Relaxed structures: WMo3S8

In WMo3S8, one S atom in 16 (site 4 of 4) was replaced by As, Se or Br. All runs used one cell of 24 atoms, in which the atoms and the lattice relaxed.

As substituting for S (site 4 of 4) in WMo3S8 (Pmm2), 1 in 16, relaxed in r2SCAN+D3(BJ) (VASP):
24
Lattice="-6.3747 0 0 3.1873 0.0016 5.5211 0 12.179 0.0036" pbc="T T T"
S -3.187 1.534 0.921
As 0 1.7 0.917
W -3.187 6.077 0.918
W 0 6.083 0.918
S -3.187 10.633 0.904
S 0 10.661 0.922
S -4.785 4.533 1.839
S -1.589 4.533 1.839
S -4.779 7.629 1.842
S -1.595 7.629 1.842
Mo -4.771 12.173 1.848
Mo -1.604 12.173 1.848
S -1.596 1.535 3.677
S 1.596 1.535 3.677
Mo -1.594 6.076 3.69
Mo 1.594 6.076 3.69
S -1.578 10.633 3.692
S 1.578 10.633 3.692
Mo 0 0.01 4.599
S -3.187 4.53 4.614
S 0 4.529 4.608
S -3.187 7.632 4.605
S 0 7.627 4.607
Mo -3.187 12.174 4.59

As substituting for S (site 4 of 4) in WMo3S8 (Pmm2), 1 in 16, relaxed in rev-vdW-DF2 (VASP):
24
Lattice="-6.3724 0 0 3.1862 0.002 5.5189 0 12.179 0.0046" pbc="T T T"
S -3.186 1.549 0.92
As 0 1.729 0.916
W -3.186 6.074 0.919
W 0 6.082 0.919
S -3.186 10.618 0.906
S 0 10.648 0.923
S -4.784 4.514 1.841
S -1.588 4.514 1.841
S -4.777 7.645 1.844
S -1.595 7.645 1.844
Mo -4.768 12.174 1.849
Mo -1.604 12.174 1.849
S -1.595 1.55 3.676
S 1.595 1.55 3.676
Mo -1.593 6.074 3.689
Mo 1.593 6.074 3.689
S -1.578 10.619 3.691
S 1.578 10.619 3.691
Mo 0 0.012 4.597
S -3.186 4.513 4.612
S 0 4.511 4.606
S -3.186 7.646 4.602
S 0 7.642 4.604
Mo -3.186 12.175 4.588

Se substituting for S (site 4 of 4) in WMo3S8 (Pmm2), 1 in 16, relaxed in r2SCAN+D3(BJ) (VASP):
24
Lattice="-6.3535 0 0 3.1767 0.0006 5.5026 0 12.3981 0.0014" pbc="T T T"
S -3.177 1.523 0.917
Se 0 1.684 0.917
W -3.177 6.213 0.911
W 0 6.21 0.911
S -3.177 10.816 0.916
S 0 10.844 0.919
S -4.762 4.66 1.834
S -1.591 4.66 1.834
S -4.766 7.766 1.832
S -1.588 7.766 1.832
Mo -4.753 12.371 1.843
Mo -1.6 12.371 1.843
S -1.588 1.524 3.668
S 1.588 1.524 3.668
Mo -1.588 6.213 3.675
Mo 1.588 6.213 3.675
S -1.586 10.816 3.671
S 1.586 10.816 3.671
S -3.177 4.658 4.586
S 0 4.655 4.589
S -3.177 7.768 4.59
S 0 7.769 4.589
Mo -3.177 12.371 4.573
Mo 0 12.371 4.587

Se substituting for S (site 4 of 4) in WMo3S8 (Pmm2), 1 in 16, relaxed in rev-vdW-DF2 (VASP):
24
Lattice="-6.3515 0 0 3.1758 0.0008 5.5008 0 12.4076 0.0017" pbc="T T T"
S -3.176 1.538 0.916
Se 0 1.704 0.916
W -3.176 6.218 0.912
W 0 6.215 0.913
S -3.176 10.81 0.916
S 0 10.837 0.918
S -4.761 4.648 1.836
S -1.591 4.648 1.836
S -4.765 7.787 1.833
S -1.587 7.787 1.833
Mo -4.752 12.38 1.842
Mo -1.6 12.38 1.842
S -1.588 1.539 3.666
S 1.588 1.539 3.666
Mo -1.587 6.218 3.674
Mo 1.587 6.218 3.674
S -1.586 10.811 3.67
S 1.586 10.811 3.67
S -3.176 4.647 4.583
S 0 4.644 4.587
S -3.176 7.788 4.587
S 0 7.789 4.586
Mo -3.176 12.38 4.571
Mo 0 12.381 4.585

Br substituting for S (site 4 of 4) in WMo3S8 (Pmm2), 1 in 16, relaxed in r2SCAN+D3(BJ) (VASP):
24
Lattice="-6.3634 0 0 3.1817 0.0001 5.5097 0 12.4274 0.0002" pbc="T T T"
S -3.182 1.505 0.92
Br 0 1.815 0.913
W -3.182 6.232 0.911
W 0 6.227 0.911
S -3.182 10.824 0.931
S 0 10.889 0.918
S -4.768 4.679 1.836
S -1.595 4.679 1.836
S -4.774 7.782 1.833
S -1.589 7.782 1.833
Mo -4.733 12.38 1.86
Mo -1.63 12.38 1.86
S -1.589 1.506 3.673
S 1.589 1.506 3.673
Mo -1.59 6.231 3.68
Mo 1.59 6.231 3.68
S -1.6 10.825 3.669
S 1.6 10.825 3.669
Mo -3.182 12.383 4.545
S -3.182 4.676 4.59
S 0 4.673 4.595
S -3.182 7.785 4.596
S 0 7.786 4.594
Mo 0 12.383 4.593

Br substituting for S (site 4 of 4) in WMo3S8 (Pmm2), 1 in 16, relaxed in rev-vdW-DF2 (VASP):
24
Lattice="-6.3505 0 0 3.1753 0.0004 5.4991 0 12.4371 0.0009" pbc="T T T"
S -3.175 1.524 0.913
Br 0 1.833 0.91
W -3.175 6.238 0.91
W 0 6.233 0.912
S -3.175 10.818 0.931
S 0 10.863 0.916
S -4.758 4.667 1.836
S -1.592 4.667 1.836
S -4.765 7.807 1.832
S -1.586 7.807 1.832
Mo -4.738 12.39 1.848
Mo -1.612 12.39 1.848
S -1.582 1.525 3.667
S 1.582 1.525 3.667
Mo -1.586 6.238 3.674
Mo 1.586 6.238 3.674
S -1.599 10.818 3.661
S 1.599 10.818 3.661
S -3.175 4.665 4.58
S 0 4.66 4.585
S -3.175 7.809 4.586
S 0 7.812 4.584
Mo -3.175 12.392 4.554
Mo 0 12.39 4.584
